Relaxed structures from a DFT study of interstitial Al in MoTe2 (P63/mmc)

They can include metastable forms and reference structures, such as a clean host or a free molecule. Learned potentials proposed many of the starting structures, and made any amorphous part.

A periodic cell (AlMo18Te36, charge +3), relaxed in r2SCAN+rVV10:
55
Lattice="10.6266 0 0 5.3133 9.2029 0 0 0 14.1809" pbc="T T T"
Te 1.763 1.022 1.847
Te 5.315 1.032 1.766
Te 8.865 1.033 1.839
Te 3.546 4.092 1.766
Te 7.082 4.095 1.769
Te 10.63 4.107 1.786
Te 5.32 7.167 1.843
Te 8.865 7.16 1.784
Te 12.402 7.165 1.778
Mo 3.563 2.056 3.569
Mo 7.052 2.052 3.572
Mo 10.623 2.07 3.604
Mo 5.301 5.083 3.572
Mo 8.841 5.108 3.579
Mo 12.413 5.115 3.575
Mo 7.104 8.168 3.605
Mo 10.632 8.197 3.572
Mo 14.147 8.173 3.6
Te 1.79 1.036 5.379
Te 5.313 1.034 5.382
Te 8.84 1.038 5.38
Te 3.549 4.088 5.382
Te 7.075 4.089 5.379
Te 10.632 4.115 5.381
Te 5.313 7.142 5.38
Te 8.878 7.156 5.383
Te 12.39 7.16 5.384
Te 3.55 2.043 8.792
Te 7.062 2.047 8.792
Te 10.627 2.059 8.794
Te 5.307 5.09 8.793
Te 8.864 5.113 8.796
Te 12.39 5.113 8.793
Te 7.099 8.166 8.795
Te 10.626 8.169 8.792
Te 14.151 8.166 8.798
Mo 1.793 1.03 10.576
Mo 5.309 1.006 10.602
Mo 8.836 1.037 10.57
Mo 3.527 4.09 10.599
Mo 7.097 4.095 10.595
Mo 10.638 4.117 10.601
Mo 5.319 7.133 10.572
Mo 12.374 7.145 10.605
Mo 8.888 7.153 10.601
Te 10.621 2.036 12.333
Te 7.076 8.172 12.337
Te 14.175 8.181 12.324
Te 3.539 2.039 12.395
Te 7.074 2.044 12.39
Te 5.31 5.096 12.389
Te 8.856 5.107 12.403
Te 12.392 5.109 12.407
Te 10.624 8.17 12.408
Al 15.935 9.2 14.176

A periodic cell (AlMo18Te36, charge +1), relaxed in r2SCAN+rVV10:
55
Lattice="10.6266 0 0 5.3133 9.2029 0 0 0 14.1809" pbc="T T T"
Te 1.805 1.046 1.848
Te 5.319 1.035 1.802
Te 8.829 1.043 1.844
Te 3.555 4.096 1.803
Te 7.079 4.092 1.804
Te 10.625 4.105 1.796
Te 5.31 7.131 1.84
Te 8.858 7.157 1.796
Te 12.391 7.159 1.805
Mo 3.575 2.066 3.619
Mo 7.06 2.064 3.623
Mo 10.625 2.062 3.602
Mo 5.316 5.085 3.627
Mo 8.85 5.112 3.597
Mo 12.4 5.103 3.596
Mo 7.093 8.175 3.604
Mo 10.614 8.189 3.596
Mo 14.156 8.178 3.608
Te 1.782 1.033 5.389
Te 5.318 1.021 5.413
Te 8.857 1.033 5.396
Te 3.545 4.098 5.415
Te 7.089 4.096 5.416
Te 10.628 4.1 5.393
Te 5.317 7.158 5.398
Te 8.859 7.158 5.395
Te 12.388 7.156 5.39
Te 3.552 2.047 8.784
Te 7.081 2.045 8.777
Te 10.622 2.045 8.775
Te 5.312 5.104 8.779
Te 8.85 5.107 8.761
Te 12.394 5.105 8.761
Te 7.083 8.171 8.776
Te 10.622 8.181 8.762
Te 14.157 8.17 8.787
Mo 10.623 4.116 10.548
Mo 1.783 1.024 10.566
Mo 5.326 1.014 10.577
Mo 8.846 1.029 10.571
Mo 3.54 4.101 10.578
Mo 7.088 4.09 10.576
Mo 5.316 7.141 10.572
Mo 8.878 7.14 10.552
Mo 12.364 7.136 10.557
Te 10.63 2.071 12.336
Te 7.111 8.161 12.332
Te 14.136 8.158 12.326
Te 3.549 2.044 12.367
Te 7.082 2.046 12.378
Te 5.314 5.098 12.378
Te 8.86 5.11 12.369
Te 12.384 5.106 12.373
Te 10.62 8.168 12.373
Al 5.312 9.202 14.178

A periodic cell (AlMo18Te36, charge +2, atomic moments summing to 0.8 μB), relaxed in r2SCAN+rVV10:
55
Lattice="10.6266 0 0 5.3133 9.2029 0 0 0 14.1809" pbc="T T T"
Te 1.787 1.035 1.848
Te 5.318 1.034 1.788
Te 8.845 1.037 1.842
Te 3.551 4.096 1.788
Te 7.082 4.094 1.79
Te 10.627 4.106 1.793
Te 5.314 7.148 1.841
Te 8.861 7.158 1.792
Te 12.395 7.162 1.795
Mo 3.568 2.061 3.595
Mo 7.058 2.058 3.599
Mo 10.624 2.064 3.602
Mo 5.309 5.085 3.6
Mo 8.845 5.11 3.589
Mo 12.404 5.108 3.587
Mo 7.097 8.172 3.603
Mo 10.621 8.191 3.586
Mo 14.151 8.176 3.603
Te 1.786 1.035 5.384
Te 5.316 1.028 5.399
Te 8.849 1.035 5.389
Te 3.547 4.095 5.4
Te 7.084 4.093 5.4
Te 10.63 4.106 5.389
Te 5.316 7.152 5.389
Te 8.868 7.157 5.39
Te 12.389 7.158 5.388
Te 3.551 2.045 8.788
Te 7.072 2.046 8.784
Te 10.624 2.051 8.785
Te 5.31 5.097 8.786
Te 8.855 5.109 8.775
Te 12.392 5.108 8.774
Te 7.09 8.169 8.785
Te 10.623 8.176 8.775
Te 14.154 8.168 8.791
Mo 1.787 1.027 10.571
Mo 5.319 1.011 10.588
Mo 8.842 1.032 10.571
Mo 3.535 4.096 10.587
Mo 7.093 4.092 10.585
Mo 10.63 4.117 10.573
Mo 5.317 7.138 10.573
Mo 8.882 7.146 10.575
Mo 12.371 7.141 10.579
Te 10.625 2.055 12.334
Te 7.095 8.167 12.333
Te 14.153 8.168 12.325
Te 3.544 2.041 12.378
Te 7.077 2.045 12.382
Te 5.312 5.097 12.382
Te 8.857 5.108 12.384
Te 12.388 5.107 12.386
Te 10.621 8.169 12.387
Al 15.938 9.202 14.177

A periodic cell (AlMo18Te36, charge +3), relaxed in r2SCAN+rVV10:
55
Lattice="10.6266 0 0 5.3133 9.2029 0 0 0 14.1809" pbc="T T T"
Te 1.762 1.065 1.681
Te 8.829 1.071 1.677
Te 3.509 4.107 1.68
Te 7.079 4.103 1.677
Te 8.851 7.188 1.68
Te 12.364 7.18 1.678
Te 5.299 1.052 1.798
Te 10.603 4.116 1.808
Te 5.291 7.186 1.811
Mo 10.606 1.966 3.522
Mo 3.448 2.115 3.526
Mo 7.138 2.115 3.525
Mo 5.296 4.968 3.505
Mo 8.745 5.191 3.521
Mo 12.454 5.184 3.52
Mo 10.607 8.119 3.525
Mo 7.198 8.285 3.503
Mo 14.003 8.293 3.504
Te 5.29 7.184 5.006
Te 10.605 4.118 5.243
Te 5.299 1.053 5.256
Te 1.763 1.06 5.356
Te 8.829 1.069 5.361
Te 3.513 4.108 5.355
Te 7.079 4.104 5.361
Te 8.849 7.191 5.353
Te 12.365 7.184 5.353
Al 5.297 7.17 7.583
Te 3.504 2.06 8.891
Te 7.063 2.059 8.884
Te 10.598 2.08 8.862
Te 5.286 4.965 8.902
Te 8.849 5.109 8.863
Te 12.343 5.108 8.873
Te 10.598 8.183 8.892
Te 7.187 8.267 8.929
Te 14.005 8.268 8.902
Mo 5.283 7.168 10.626
Mo 5.289 1.04 10.684
Mo 1.719 1.085 10.694
Mo 8.857 1.073 10.686
Mo 3.472 4.106 10.688
Mo 7.105 4.108 10.686
Mo 10.594 4.098 10.678
Mo 8.859 7.126 10.692
Mo 12.352 7.133 10.688
Te 5.285 5.139 12.447
Te 7.037 8.18 12.447
Te 14.157 8.181 12.447
Te 3.512 2.062 12.49
Te 7.061 2.059 12.487
Te 10.593 2.07 12.511
Te 8.84 5.113 12.509
Te 12.352 5.114 12.502
Te 10.601 8.19 12.488

A periodic cell (AlMo38Te76, charge +2, atomic moments summing to 0.8 μB), relaxed in r2SCAN+rVV10:
115
Lattice="-12.3977 -9.2029 0 -14.1688 6.1353 0 -7.0844 0 -14.1809" pbc="T T T"
Te -17.689 -8.166 -12.368
Te -26.576 -5.101 -12.418
Te -23.039 -5.095 -12.42
Te -19.481 -5.105 -12.425
Te -15.918 -5.092 -12.424
Te -21.255 -2.053 -12.418
Te -17.705 -2.053 -12.424
Te -28.316 -2.034 -12.421
Te -24.795 -2.039 -12.43
Te -14.161 -2.027 -12.421
Te -10.631 -2.041 -12.421
Te -26.556 1.033 -12.417
Te -23.028 1.007 -12.42
Te -19.48 1.001 -12.423
Te -15.953 1.028 -12.421
Te -12.419 1.038 -12.421
Te -8.875 1.036 -12.366
Te -21.252 4.072 -12.362
Te -17.707 4.088 -12.422
Mo -19.48 -7.133 -10.605
Mo -15.894 -7.127 -10.609
Mo -28.349 -4.077 -10.621
Mo -24.799 -4.074 -10.623
Mo -21.253 -4.102 -10.621
Mo -17.704 -4.101 -10.623
Mo -14.16 -4.073 -10.624
Mo -26.554 -1.019 -10.623
Mo -23.032 -1.028 -10.623
Mo -19.476 -1.033 -10.625
Mo -15.94 -1.019 -10.626
Mo -12.388 -1.005 -10.621
Mo -8.873 -1.029 -10.601
Mo -21.251 1.999 -10.608
Mo -17.727 2.048 -10.621
Mo -24.782 2.056 -10.62
Mo -14.182 2.051 -10.623
Mo -10.667 2.074 -10.608
Mo -19.461 5.106 -10.602
Te -17.689 -8.163 -8.825
Te -23.038 -5.095 -8.814
Te -19.478 -5.101 -8.811
Te -15.92 -5.093 -8.816
Te -12.39 -5.103 -8.827
Te -28.319 -2.034 -8.815
Te -24.795 -2.04 -8.817
Te -21.254 -2.049 -8.829
Te -17.705 -2.049 -8.827
Te -14.165 -2.029 -8.827
Te -10.635 -2.042 -8.809
Te -23.028 1.009 -8.816
Te -19.479 1.001 -8.814
Te -15.95 1.025 -8.828
Te -12.417 1.037 -8.814
Te -8.871 1.039 -8.824
Te -21.252 4.072 -8.821
Te -17.703 4.086 -8.81
Te -14.174 4.099 -8.828
Te -19.477 -7.167 -5.353
Te -15.948 -7.153 -5.371
Te -12.399 -7.14 -5.36
Te -24.78 -4.107 -5.357
Te -21.234 -4.104 -5.366
Te -17.701 -4.092 -5.353
Te -14.172 -4.069 -5.366
Te -10.624 -4.077 -5.365
Te -23.017 -1.026 -5.372
Te -19.486 -1.038 -5.353
Te -15.946 -1.018 -5.354
Te -12.397 -1.018 -5.352
Te -8.856 -1.027 -5.364
Te -5.332 -1.034 -5.366
Te -21.261 2.035 -5.353
Te -17.731 2.026 -5.364
Te -14.173 2.033 -5.369
Te -10.614 2.028 -5.367
Te -15.962 5.096 -5.356
Mo -14.19 -8.173 -3.579
Mo -22.984 -5.142 -3.573
Mo -19.469 -5.118 -3.557
Mo -15.925 -5.116 -3.559
Mo -12.401 -5.067 -3.573
Mo -8.869 -5.123 -3.561
Mo -21.263 -2.062 -3.56
Mo -24.778 -2.038 -3.579
Mo -17.711 -2.048 -3.554
Mo -14.175 -2.034 -3.556
Mo -10.62 -2.04 -3.558
Mo -7.097 -2.049 -3.558
Mo -19.491 1.005 -3.557
Mo -15.947 1.033 -3.558
Mo -12.398 1.034 -3.56
Mo -8.852 1.007 -3.558
Mo -5.302 1.01 -3.56
Mo -17.757 4.06 -3.571
Mo -14.171 4.065 -3.576
Te -15.944 -7.156 -1.759
Te -12.4 -7.139 -1.819
Te -24.777 -4.103 -1.814
Te -21.232 -4.106 -1.76
Te -17.698 -4.095 -1.76
Te -14.171 -4.068 -1.757
Te -10.623 -4.075 -1.76
Te -7.095 -4.101 -1.763
Te -23.021 -1.027 -1.76
Te -19.491 -1.04 -1.759
Te -15.946 -1.014 -1.757
Te -12.396 -1.015 -1.763
Te -8.856 -1.028 -1.751
Te -5.336 -1.033 -1.759
Te -17.733 2.025 -1.756
Te -14.171 2.037 -1.756
Te -10.612 2.027 -1.761
Te -7.076 2.034 -1.763
Te -15.962 5.099 -1.813
Al 0 0 0

A periodic cell (AlMo38Te76, charge +1), relaxed in r2SCAN+rVV10:
115
Lattice="-12.3977 -9.2029 0 -14.1688 6.1353 0 -7.0844 0 -14.1809" pbc="T T T"
Te -17.674 -8.159 -12.366
Te -26.571 -5.102 -12.412
Te -23.038 -5.098 -12.412
Te -19.48 -5.103 -12.414
Te -15.923 -5.095 -12.417
Te -21.254 -2.05 -12.414
Te -28.321 -2.033 -12.413
Te -24.797 -2.039 -12.423
Te -17.706 -2.049 -12.42
Te -14.162 -2.029 -12.418
Te -10.629 -2.041 -12.411
Te -26.56 1.033 -12.412
Te -23.024 1.012 -12.412
Te -19.482 1.007 -12.416
Te -15.947 1.028 -12.417
Te -12.412 1.038 -12.416
Te -8.887 1.045 -12.364
Te -21.25 4.056 -12.358
Te -17.704 4.089 -12.413
Mo -19.479 -7.138 -10.604
Mo -15.894 -7.125 -10.593
Mo -28.343 -4.078 -10.615
Mo -24.797 -4.075 -10.616
Mo -21.255 -4.096 -10.614
Mo -17.704 -4.093 -10.617
Mo -14.163 -4.073 -10.618
Mo -26.556 -1.018 -10.616
Mo -23.03 -1.026 -10.618
Mo -19.476 -1.028 -10.619
Mo -15.94 -1.017 -10.622
Mo -12.392 -1.006 -10.616
Mo -8.867 -1.025 -10.6
Mo -21.25 1.999 -10.591
Mo -17.721 2.046 -10.615
Mo -14.177 2.049 -10.617
Mo -24.786 2.052 -10.613
Mo -10.667 2.074 -10.591
Mo -19.464 5.108 -10.601
Te -17.691 -8.164 -8.817
Te -23.036 -5.092 -8.805
Te -19.478 -5.101 -8.81
Te -15.923 -5.09 -8.808
Te -12.393 -5.102 -8.823
Te -28.317 -2.036 -8.807
Te -24.793 -2.039 -8.814
Te -21.253 -2.046 -8.824
Te -17.705 -2.046 -8.822
Te -14.167 -2.028 -8.824
Te -10.633 -2.04 -8.809
Te -23.031 1.009 -8.809
Te -19.474 1.004 -8.806
Te -15.947 1.026 -8.823
Te -12.417 1.033 -8.806
Te -8.867 1.039 -8.815
Te -21.251 4.077 -8.814
Te -17.701 4.087 -8.808
Te -14.173 4.097 -8.822
Te -19.478 -7.165 -5.359
Te -15.948 -7.155 -5.373
Te -12.399 -7.144 -5.367
Te -24.783 -4.106 -5.366
Te -21.233 -4.1 -5.374
Te -17.704 -4.093 -5.358
Te -14.176 -4.072 -5.375
Te -10.62 -4.076 -5.372
Te -23.017 -1.027 -5.371
Te -19.484 -1.039 -5.357
Te -15.946 -1.022 -5.358
Te -12.398 -1.021 -5.357
Te -8.857 -1.028 -5.367
Te -5.333 -1.031 -5.374
Te -21.258 2.035 -5.358
Te -17.728 2.022 -5.373
Te -14.173 2.034 -5.371
Te -10.614 2.025 -5.376
Te -15.96 5.097 -5.364
Mo -14.186 -8.176 -3.58
Mo -22.984 -5.142 -3.59
Mo -19.473 -5.117 -3.564
Mo -15.93 -5.113 -3.565
Mo -12.401 -5.067 -3.59
Mo -8.864 -5.119 -3.567
Mo -21.258 -2.062 -3.564
Mo -17.711 -2.05 -3.559
Mo -24.783 -2.042 -3.581
Mo -14.175 -2.039 -3.562
Mo -10.621 -2.041 -3.563
Mo -7.094 -2.049 -3.565
Mo -19.487 1.005 -3.562
Mo -15.947 1.026 -3.564
Mo -12.396 1.029 -3.567
Mo -8.853 1.007 -3.565
Mo -5.307 1.011 -3.566
Mo -17.757 4.057 -3.588
Mo -14.171 4.071 -3.577
Te -15.946 -7.156 -1.768
Te -12.4 -7.123 -1.823
Te -24.763 -4.113 -1.817
Te -21.239 -4.106 -1.765
Te -17.703 -4.096 -1.764
Te -14.168 -4.074 -1.765
Te -10.626 -4.079 -1.769
Te -7.09 -4.1 -1.768
Te -23.021 -1.026 -1.77
Te -19.489 -1.039 -1.763
Te -15.944 -1.019 -1.761
Te -12.397 -1.017 -1.766
Te -8.854 -1.029 -1.758
Te -5.33 -1.034 -1.768
Te -17.727 2.027 -1.764
Te -14.17 2.036 -1.767
Te -10.613 2.031 -1.769
Te -7.079 2.035 -1.769
Te -15.977 5.091 -1.815
Al 0 0 0

A periodic cell (AlMo18Te36, charge +3), relaxed in HSE06:
55
Lattice="10.6266 0 0 5.3133 9.2029 0 0 0 14.1809" pbc="T T T"
Te 5.314 1.027 1.787
Te 3.542 4.095 1.786
Te 7.086 4.096 1.788
Te 10.628 4.103 1.804
Te 8.862 7.16 1.803
Te 12.402 7.165 1.798
Te 1.753 1.016 1.859
Te 8.875 1.024 1.851
Te 5.319 7.181 1.853
Mo 3.561 2.056 3.559
Mo 7.056 2.051 3.564
Mo 10.624 2.068 3.602
Mo 5.303 5.089 3.562
Mo 8.844 5.11 3.576
Mo 12.408 5.115 3.572
Mo 7.103 8.17 3.603
Mo 10.63 8.192 3.57
Mo 14.15 8.175 3.598
Te 5.312 1.035 5.349
Te 3.55 4.088 5.348
Te 7.074 4.088 5.347
Te 1.79 1.037 5.353
Te 8.839 1.037 5.355
Te 10.631 4.112 5.357
Te 5.313 7.142 5.354
Te 8.874 7.156 5.358
Te 12.391 7.159 5.357
Te 3.549 2.044 8.818
Te 7.065 2.047 8.816
Te 10.627 2.06 8.819
Te 5.309 5.091 8.816
Te 8.865 5.114 8.828
Te 12.389 5.114 8.825
Te 7.101 8.166 8.819
Te 10.627 8.167 8.824
Te 14.15 8.166 8.822
Mo 1.788 1.028 10.576
Mo 5.31 1.01 10.604
Mo 8.838 1.035 10.572
Mo 3.531 4.09 10.602
Mo 7.094 4.093 10.598
Mo 10.637 4.113 10.612
Mo 5.317 7.134 10.572
Mo 12.377 7.146 10.615
Mo 8.883 7.153 10.611
Te 10.621 2.022 12.323
Te 7.065 8.18 12.325
Te 14.187 8.187 12.313
Te 3.538 2.038 12.375
Te 7.077 2.043 12.372
Te 5.311 5.101 12.371
Te 8.853 5.107 12.385
Te 12.397 5.108 12.388
Te 10.625 8.175 12.388
Al 15.936 9.2 14.177

A periodic cell (AlMo18Te36, charge +2, net moment 1 μB), relaxed in HSE06:
55
Lattice="10.6266 0 0 5.3133 9.2029 0 0 0 14.1809" pbc="T T T"
Te 5.317 1.031 1.809
Te 3.548 4.096 1.809
Te 7.083 4.094 1.81
Te 10.626 4.103 1.813
Te 8.86 7.158 1.812
Te 12.394 7.16 1.816
Te 1.779 1.031 1.863
Te 8.851 1.032 1.857
Te 5.314 7.157 1.856
Mo 3.567 2.061 3.591
Mo 7.06 2.058 3.595
Mo 10.624 2.063 3.601
Mo 5.31 5.088 3.595
Mo 8.849 5.112 3.588
Mo 12.401 5.109 3.586
Mo 7.097 8.173 3.602
Mo 10.621 8.188 3.585
Mo 14.153 8.177 3.602
Te 1.785 1.034 5.36
Te 5.315 1.028 5.371
Te 8.849 1.034 5.365
Te 3.547 4.094 5.372
Te 7.083 4.093 5.372
Te 10.629 4.103 5.365
Te 5.315 7.151 5.365
Te 8.865 7.158 5.366
Te 12.39 7.158 5.363
Te 3.55 2.045 8.812
Te 7.074 2.045 8.808
Te 10.624 2.051 8.809
Te 5.311 5.1 8.809
Te 8.856 5.109 8.803
Te 12.392 5.109 8.802
Te 7.091 8.169 8.809
Te 10.624 8.175 8.803
Te 14.155 8.168 8.815
Mo 1.785 1.026 10.573
Mo 5.319 1.014 10.589
Mo 8.843 1.031 10.573
Mo 3.538 4.095 10.588
Mo 7.089 4.09 10.586
Mo 10.63 4.115 10.579
Mo 5.317 7.139 10.573
Mo 8.879 7.146 10.58
Mo 12.372 7.141 10.584
Te 10.626 2.046 12.319
Te 7.088 8.171 12.318
Te 14.16 8.172 12.31
Te 3.545 2.042 12.358
Te 7.079 2.045 12.362
Te 5.313 5.1 12.362
Te 8.856 5.109 12.364
Te 12.391 5.107 12.365
Te 10.622 8.172 12.366
Al 5.312 9.202 14.177

A periodic cell (AlMo18Te36, charge +1), relaxed in HSE06:
55
Lattice="10.6266 0 0 5.3133 9.2029 0 0 0 14.1809" pbc="T T T"
Te 5.318 1.034 1.824
Te 3.554 4.095 1.824
Te 7.078 4.091 1.826
Te 10.625 4.104 1.818
Te 8.857 7.157 1.818
Te 12.39 7.158 1.827
Te 1.804 1.045 1.87
Te 8.828 1.042 1.866
Te 5.309 7.131 1.862
Mo 3.575 2.066 3.619
Mo 7.061 2.065 3.623
Mo 10.626 2.062 3.602
Mo 5.317 5.085 3.627
Mo 8.851 5.113 3.597
Mo 12.4 5.104 3.596
Mo 7.094 8.176 3.604
Mo 10.615 8.189 3.596
Mo 14.156 8.179 3.608
Te 1.781 1.032 5.368
Te 5.317 1.021 5.392
Te 8.856 1.032 5.374
Te 3.544 4.098 5.394
Te 7.088 4.096 5.394
Te 10.627 4.099 5.371
Te 5.316 7.157 5.377
Te 8.858 7.157 5.373
Te 12.387 7.156 5.368
Te 3.553 2.047 8.806
Te 7.082 2.045 8.799
Te 10.623 2.045 8.796
Te 5.312 5.105 8.801
Te 8.851 5.108 8.783
Te 12.395 5.106 8.782
Te 7.084 8.171 8.798
Te 10.623 8.181 8.784
Te 14.158 8.17 8.808
Mo 10.623 4.116 10.548
Mo 1.782 1.024 10.566
Mo 5.326 1.013 10.577
Mo 8.845 1.028 10.571
Mo 3.539 4.1 10.578
Mo 7.087 4.089 10.576
Mo 5.315 7.14 10.571
Mo 8.878 7.139 10.552
Mo 12.363 7.136 10.557
Te 3.55 2.045 12.345
Te 10.63 2.071 12.314
Te 8.861 5.111 12.347
Te 7.112 8.161 12.31
Te 14.137 8.158 12.305
Te 7.083 2.046 12.357
Te 5.315 5.099 12.356
Te 12.384 5.107 12.351
Te 10.621 8.168 12.351
Al 5.312 9.202 14.178

A periodic cell (AlMo18Te36, charge +3), relaxed in DD-RSH-CAM:
55
Lattice="10.6266 0 0 5.3133 9.2029 0 0 0 14.1809" pbc="T T T"
Te 5.314 1.029 1.783
Te 8.871 1.026 1.85
Te 3.544 4.094 1.783
Te 7.085 4.095 1.785
Te 10.629 4.104 1.8
Te 8.863 7.16 1.799
Te 12.402 7.165 1.794
Te 1.757 1.018 1.859
Te 5.319 7.177 1.853
Mo 3.562 2.057 3.563
Mo 7.054 2.051 3.568
Mo 10.624 2.069 3.603
Mo 5.302 5.087 3.567
Mo 8.843 5.109 3.576
Mo 12.41 5.114 3.573
Mo 7.104 8.17 3.603
Mo 10.631 8.194 3.57
Mo 14.149 8.175 3.598
Te 1.789 1.037 5.359
Te 5.312 1.035 5.357
Te 8.84 1.037 5.36
Te 3.55 4.088 5.356
Te 7.074 4.089 5.354
Te 10.631 4.112 5.362
Te 5.313 7.143 5.359
Te 8.875 7.156 5.362
Te 12.391 7.16 5.362
Te 3.549 2.044 8.813
Te 7.064 2.047 8.811
Te 10.626 2.059 8.814
Te 5.308 5.091 8.812
Te 8.865 5.114 8.82
Te 12.39 5.114 8.817
Te 7.1 8.166 8.813
Te 10.627 8.168 8.816
Te 14.15 8.166 8.817
Mo 1.79 1.028 10.576
Mo 5.31 1.008 10.604
Mo 8.836 1.035 10.571
Mo 3.53 4.09 10.602
Mo 7.095 4.093 10.598
Mo 10.638 4.114 10.608
Mo 5.317 7.133 10.572
Mo 12.376 7.145 10.611
Mo 8.885 7.153 10.607
Te 10.621 2.026 12.323
Te 7.069 8.177 12.326
Te 14.183 8.185 12.314
Te 3.538 2.038 12.38
Te 7.076 2.043 12.376
Te 5.311 5.1 12.375
Te 8.855 5.108 12.388
Te 12.395 5.109 12.392
Te 10.625 8.173 12.392
Al 15.936 9.2 14.177

A periodic cell (AlMo18Te36, charge +2, net moment 1 μB), relaxed in DD-RSH-CAM:
55
Lattice="10.6266 0 0 5.3133 9.2029 0 0 0 14.1809" pbc="T T T"
Te 5.317 1.033 1.805
Te 3.55 4.095 1.805
Te 7.081 4.093 1.807
Te 10.627 4.105 1.811
Te 8.861 7.158 1.81
Te 12.395 7.161 1.813
Te 1.786 1.035 1.865
Te 8.844 1.036 1.859
Te 5.314 7.148 1.859
Mo 3.568 2.062 3.595
Mo 7.058 2.058 3.599
Mo 10.624 2.064 3.602
Mo 5.31 5.085 3.6
Mo 8.846 5.111 3.589
Mo 12.405 5.108 3.587
Mo 7.098 8.172 3.603
Mo 10.622 8.192 3.586
Mo 14.152 8.176 3.603
Te 1.785 1.035 5.367
Te 5.315 1.027 5.382
Te 8.849 1.034 5.371
Te 3.546 4.095 5.383
Te 7.083 4.093 5.382
Te 10.629 4.106 5.371
Te 5.315 7.151 5.371
Te 8.867 7.157 5.372
Te 12.389 7.158 5.37
Te 3.551 2.046 8.806
Te 7.072 2.046 8.802
Te 10.624 2.052 8.802
Te 5.311 5.097 8.803
Te 8.855 5.109 8.793
Te 12.393 5.108 8.791
Te 7.09 8.169 8.803
Te 10.624 8.176 8.792
Te 14.154 8.168 8.809
Mo 1.786 1.026 10.571
Mo 5.319 1.01 10.588
Mo 8.842 1.032 10.571
Mo 3.535 4.096 10.587
Mo 7.092 4.092 10.585
Mo 10.63 4.117 10.573
Mo 5.316 7.138 10.572
Mo 8.882 7.145 10.575
Mo 12.37 7.141 10.579
Te 10.626 2.055 12.316
Te 7.096 8.167 12.315
Te 14.154 8.168 12.308
Te 3.545 2.041 12.36
Te 7.078 2.045 12.365
Te 5.313 5.098 12.364
Te 8.858 5.109 12.366
Te 12.389 5.108 12.369
Te 10.622 8.169 12.369
Al 15.938 9.202 14.177

A periodic cell (AlMo18Te36, charge +1), relaxed in DD-RSH-CAM:
55
Lattice="10.6266 0 0 5.3133 9.2029 0 0 0 14.1809" pbc="T T T"
Te 5.318 1.035 1.82
Te 3.554 4.095 1.82
Te 7.078 4.091 1.822
Te 10.625 4.104 1.814
Te 8.857 7.157 1.814
Te 12.391 7.158 1.823
Te 1.804 1.045 1.866
Te 8.828 1.043 1.862
Te 5.309 7.131 1.858
Mo 3.575 2.066 3.619
Mo 7.061 2.065 3.623
Mo 10.626 2.062 3.602
Mo 5.317 5.085 3.627
Mo 8.851 5.113 3.597
Mo 12.4 5.104 3.596
Mo 7.094 8.176 3.604
Mo 10.615 8.189 3.596
Mo 14.156 8.179 3.608
Te 1.781 1.033 5.372
Te 5.318 1.021 5.396
Te 8.856 1.033 5.378
Te 3.544 4.098 5.398
Te 7.089 4.096 5.398
Te 10.627 4.1 5.375
Te 5.316 7.158 5.381
Te 8.859 7.158 5.377
Te 12.387 7.156 5.372
Te 3.553 2.047 8.802
Te 7.081 2.045 8.795
Te 10.623 2.045 8.793
Te 5.312 5.105 8.797
Te 8.851 5.108 8.779
Te 12.394 5.105 8.778
Te 7.084 8.171 8.794
Te 10.622 8.181 8.78
Te 14.158 8.17 8.804
Mo 10.623 4.116 10.548
Mo 1.782 1.024 10.566
Mo 5.326 1.013 10.577
Mo 8.845 1.028 10.571
Mo 3.539 4.1 10.578
Mo 7.087 4.089 10.576
Mo 5.315 7.141 10.571
Mo 8.878 7.139 10.552
Mo 12.363 7.136 10.557
Te 3.55 2.044 12.349
Te 10.63 2.071 12.319
Te 7.111 8.161 12.314
Te 14.136 8.158 12.309
Te 7.082 2.046 12.361
Te 5.314 5.099 12.36
Te 8.861 5.111 12.351
Te 12.384 5.106 12.355
Te 10.62 8.168 12.355
Al 5.312 9.202 14.178
